Relaxed structures: Sc2InN3

Superlattices of Sc2InN3 and Sc2AlN3 were built with (100) interfaces. Each has n planes of In and then n of Al, and n was varied. Indices refer to the conventional cell of the ordered crystal (Immm). On the cubic axes of the simpler crystal in which Sc and In aren't told apart, (100) is of the type {110}. Each stands free: its atoms and lattice relaxed, so the two kinds of layer share one in-plane lattice. The two pure crystals are given unstrained, in the same structure.

Sc2AlN3 (Immm), relaxed in PBE (VASP):
{"group": "Immm", "cell": {"a": 3.085, "b": 4.466, "c": 9.237}, "sites": [["Al", "2a", 0, 0, 0], ["N", "2d", 0, 0.5, 0], ["N", "4j", 0, 0.5, 0.3447], ["Sc", "4i", 0, 0, 0.3338]]}
